Crystal record: Zn4S5F3 (Imm2)

This crystal was derived from Ni4S5F3 (Imm2; itself made from Fe4O5F3 by substitution) by replacing Ni by Zn.

How was it computed?
Structure relaxed by PBE in the program Quantum ESPRESSO.

Computing times, on virtual CPUs of a shared server
Method | k-points | One run
PBE (Quantum ESPRESSO) | 6×6×6 | 2.5 min on 8 CPUs
One run is the wall time to compute the 12-atom cell from scratch, at fixed geometry with those k-points, plus any analysis of its bands, orbitals and charges, which differs between methods.

A machine-learned potential finds that this structure, once disturbed, distorts and gains at least 213 meV per atom. The density of states is a broadened average over interpolated bands, and can be 20% or more from the value at the Fermi level itself. The formation energy's elemental references include the S8 molecule.

Where are the atoms?
The crystal is orthorhombic (Imm2). Its primitive cell in extended XYZ format, in Å:
12
Lattice="-3.5088 3.7507 4.4217 3.5088 -3.7507 4.4217 3.5088 3.7507 -4.4217" pbc="T T T"
F 0 0 3.651
F 3.509 0 0.792
F 0 0 0.366
S 0 3.751 1.114
S 1.717 5.238 2.029
S 1.792 1.488 6.45
S 1.717 2.263 2.029
S 1.792 -1.488 6.45
Zn 0 0 5.643
Zn 0 3.751 3.365
Zn 1.432 0 1.741
Zn 5.586 0 1.741

What does the calculation predict?
Property | PBE
Formation energy (eV/atom) | −0.757
Volume per atom (Å³) | 19.40
Density of states within 0.4 eV of E_F (states/eV per atom) | 0.22

It has no band gap in PBE, and the states at the Fermi level are mainly S p. Local-orbital LDA in the program SIESTA has no result, as its relaxation didn't settle in 14 steps. The machine-learned potential CHGNet 0.3.0 has no result, as it relaxes the parent to another structure.